Relaxed structures: GaSb

Films of GaSb with (10-10) faces were cut to different thicknesses. Each has the bulk's composition, and bare surfaces. The in-plane lattice was held at the bulk's, and all atoms relaxed.

The (10-10) surface of GaSb (P63mc), 3.8 Å film, relaxed in r2SCAN (VASP):
4
Lattice="4.3215 0 0 0 7.1274 0 0 0 14.2643" pbc="T T F"
Sb 2.161 1.132 6.132
Ga 0 7.065 7.009
Ga 2.161 3.501 7.255
Sb 0 4.695 8.132

The (10-10) surface of GaSb (P63mc), 7.6 Å film, relaxed in r2SCAN (VASP):
8
Lattice="4.3215 0 0 0 7.1274 0 0 0 18.0574" pbc="T T F"
Sb 2.161 0.932 6.237
Ga 2.161 3.354 7.125
Ga 0 0.293 7.67
Sb 0 4.688 7.804
Sb 0 1.124 10.253
Ga 0 3.856 10.387
Ga 2.161 6.917 10.932
Sb 2.161 4.496 11.821

The (10-10) surface of GaSb (P63mc), 11.4 Å film, relaxed in r2SCAN (VASP):
12
Lattice="4.3215 0 0 0 7.1274 0 0 0 21.8504" pbc="T T F"
Sb 2.161 0.895 6.271
Ga 2.161 3.321 7.126
Ga 0 0.267 7.71
Sb 0 4.663 7.81
Sb 0 1.041 10.264
Ga 0 3.711 10.339
Ga 2.161 0.147 11.511
Sb 2.161 4.605 11.587
Sb 2.161 1.1 14.04
Ga 2.161 3.831 14.141
Ga 0 6.885 14.725
Sb 0 4.458 15.579

The (10-10) surface of GaSb (P63mc), 15.2 Å film, relaxed in r2SCAN (VASP):
16
Lattice="4.3215 0 0 0 7.1274 0 0 0 25.6434" pbc="T T F"
Sb 2.161 0.877 6.293
Ga 2.161 3.3 7.152
Ga 0 0.255 7.735
Sb 0 4.648 7.827
Sb 0 1.022 10.292
Ga 0 3.689 10.351
Ga 2.161 0.14 11.548
Sb 2.161 4.6 11.592
Sb 2.161 1.036 14.052
Ga 2.161 3.704 14.096
Ga 0 0.125 15.293
Sb 0 4.586 15.351
Sb 0 1.084 17.816
Ga 0 3.819 17.908
Ga 2.161 6.864 18.492
Sb 2.161 4.44 19.35
